Relaxed structures: Ca2AuCuP2

Biaxial strain was applied to Ca2AuCuP2 in the (10-10) plane. Positive strain is tensile. The atoms and the rest of the lattice relaxed, so that the only stress is the imposed one.

Ca2AuCuP2 (P-6m2), relaxed in HSE06:
{"group": "P-6m2", "cell": {"a": 4.178, "c": 7.878}, "sites": [["Au", "1d", "1/3", "2/3", 0.5], ["Ca", "2i", "2/3", "1/3", 0.2459], ["Cu", "1a", 0, 0, 0], ["P", "1b", 0, 0, 0.5], ["P", "1c", "1/3", "2/3", 0]]}

Ca2AuCuP2 (P-6m2), -1% biaxial strain in the (10-10) plane, relaxed in r2SCAN:
{"group": "Amm2", "cell": {"a": 7.841, "b": 4.109, "c": 7.236}, "sites": [["Au", "2b", 0.5, 0, 0.666], ["Ca", "4c", 0.2452, 0, 0.9998], ["Cu", "2a", 0, 0, 0.3326], ["P", "2a", 0, 0, 0.6658], ["P", "2b", 0.5, 0, 0.3359]]}

Ca2AuCuP2 (P-6m2), -1% biaxial strain in the (10-10) plane, relaxed in PBEsol:
{"group": "Amm2", "cell": {"a": 7.757, "b": 4.077, "c": 7.178}, "sites": [["Au", "2b", 0.5, 0, 0.6662], ["Ca", "4c", 0.2443, 0, 0.9997], ["Cu", "2a", 0, 0, 0.3328], ["P", "2a", 0, 0, 0.6657], ["P", "2b", 0.5, 0, 0.3358]]}

Ca2AuCuP2 (P-6m2), -1% biaxial strain in the (10-10) plane, relaxed in HSE06:
{"group": "Amm2", "cell": {"a": 7.799, "b": 4.136, "c": 7.278}, "sites": [["Au", "2b", 0.5, 0, 0.6664], ["Ca", "4c", 0.2458, 0, 0.9999], ["Cu", "2a", 0, 0, 0.3324], ["P", "2a", 0, 0, 0.6655], ["P", "2b", 0.5, 0, 0.3359]]}

Ca2AuCuP2 (P-6m2), -0.5% biaxial strain in the (10-10) plane, relaxed in r2SCAN:
{"group": "Amm2", "cell": {"a": 7.88, "b": 4.13, "c": 7.212}, "sites": [["Au", "2b", 0.5, 0, 0.6663], ["Ca", "4c", 0.2452, 0, 0.9999], ["Cu", "2a", 0, 0, 0.333], ["P", "2a", 0, 0, 0.6662], ["P", "2b", 0.5, 0, 0.3346]]}

Ca2AuCuP2 (P-6m2), -0.5% biaxial strain in the (10-10) plane, relaxed in PBEsol:
{"group": "Amm2", "cell": {"a": 7.796, "b": 4.097, "c": 7.155}, "sites": [["Au", "2b", 0.5, 0, 0.6665], ["Ca", "4c", 0.2443, 0, 0.9999], ["Cu", "2a", 0, 0, 0.333], ["P", "2a", 0, 0, 0.6662], ["P", "2b", 0.5, 0, 0.3346]]}

Ca2AuCuP2 (P-6m2), -0.5% biaxial strain in the (10-10) plane, relaxed in HSE06:
{"group": "Amm2", "cell": {"a": 7.839, "b": 4.157, "c": 7.257}, "sites": [["Au", "2b", 0.5, 0, 0.6665], ["Ca", "4c", 0.2459, 0, 0], ["Cu", "2a", 0, 0, 0.3329], ["P", "2a", 0, 0, 0.6661], ["P", "2b", 0.5, 0, 0.3346]]}

Ca2AuCuP2 (P-6m2), +0.5% biaxial strain in the (10-10) plane, relaxed in r2SCAN:
{"group": "Amm2", "cell": {"a": 7.959, "b": 4.171, "c": 7.167}, "sites": [["Au", "2b", 0.5, 0, 0.333], ["Ca", "4c", 0.2453, 0, 0.9999], ["Cu", "2a", 0, 0, 0.6663], ["P", "2a", 0, 0, 0.3329], ["P", "2b", 0.5, 0, 0.6679]]}

Ca2AuCuP2 (P-6m2), +0.5% biaxial strain in the (10-10) plane, relaxed in PBEsol:
{"group": "Amm2", "cell": {"a": 7.874, "b": 4.138, "c": 7.109}, "sites": [["Au", "2b", 0.5, 0, 0.3331], ["Ca", "4c", 0.2443, 0, 0.9999], ["Cu", "2a", 0, 0, 0.6664], ["P", "2a", 0, 0, 0.3328], ["P", "2b", 0.5, 0, 0.6679]]}

Ca2AuCuP2 (P-6m2), +0.5% biaxial strain in the (10-10) plane, relaxed in HSE06:
{"group": "Amm2", "cell": {"a": 7.917, "b": 4.199, "c": 7.215}, "sites": [["Au", "2b", 0.5, 0, 0.6669], ["Ca", "4c", 0.246, 0, 0], ["Cu", "2a", 0, 0, 0.3338], ["P", "2a", 0, 0, 0.6673], ["P", "2b", 0.5, 0, 0.332]]}

Ca2AuCuP2 (P-6m2), +1% biaxial strain in the (10-10) plane, relaxed in r2SCAN:
{"group": "Amm2", "cell": {"a": 7.999, "b": 4.192, "c": 7.147}, "sites": [["Au", "2b", 0.5, 0, 0.6672], ["Ca", "4c", 0.2453, 0, 0.0001], ["Cu", "2a", 0, 0, 0.334], ["P", "2a", 0, 0, 0.6676], ["P", "2b", 0.5, 0, 0.3309]]}

Ca2AuCuP2 (P-6m2), +1% biaxial strain in the (10-10) plane, relaxed in PBEsol:
{"group": "Amm2", "cell": {"a": 7.913, "b": 4.159, "c": 7.085}, "sites": [["Au", "2b", 0.5, 0, 0.3329], ["Ca", "4c", 0.2441, 0, 0.9998], ["Cu", "2a", 0, 0, 0.6661], ["P", "2a", 0, 0, 0.3323], ["P", "2b", 0.5, 0, 0.6692]]}

Ca2AuCuP2 (P-6m2), +1% biaxial strain in the (10-10) plane, relaxed in HSE06:
{"group": "Amm2", "cell": {"a": 7.957, "b": 4.22, "c": 7.194}, "sites": [["Au", "2b", 0.5, 0, 0.3328], ["Ca", "4c", 0.246, 0, 0], ["Cu", "2a", 0, 0, 0.6658], ["P", "2a", 0, 0, 0.3321], ["P", "2b", 0.5, 0, 0.6693]]}

Ca2AuCuP2 (P-6m2), +1% biaxial strain in the (10-10) plane, other dimensions held, relaxed in r2SCAN:
{"group": "Amm2", "cell": {"a": 7.999, "b": 4.192, "c": 7.189}, "sites": [["Au", "2b", 0.5, 0, 0.667], ["Ca", "4c", 0.2455, 0, 0.0001], ["Cu", "2a", 0, 0, 0.3338], ["P", "2a", 0, 0, 0.6672], ["P", "2b", 0.5, 0, 0.3318]]}

Ca2AuCuP2 (P-6m2), +1% biaxial strain in the (10-10) plane, other dimensions held, relaxed in PBEsol:
{"group": "Amm2", "cell": {"a": 7.913, "b": 4.159, "c": 7.132}, "sites": [["Au", "2b", 0.5, 0, 0.3331], ["Ca", "4c", 0.2445, 0, 0.9999], ["Cu", "2a", 0, 0, 0.6663], ["P", "2a", 0, 0, 0.3327], ["P", "2b", 0.5, 0, 0.6682]]}

Ca2AuCuP2 (P-6m2), +1% biaxial strain in the (10-10) plane, other dimensions held, relaxed in HSE06:
{"group": "Amm2", "cell": {"a": 7.957, "b": 4.22, "c": 7.236}, "sites": [["Au", "2b", 0.5, 0, 0.333], ["Ca", "4c", 0.2461, 0, 0], ["Cu", "2a", 0, 0, 0.666], ["P", "2a", 0, 0, 0.3325], ["P", "2b", 0.5, 0, 0.6683]]}
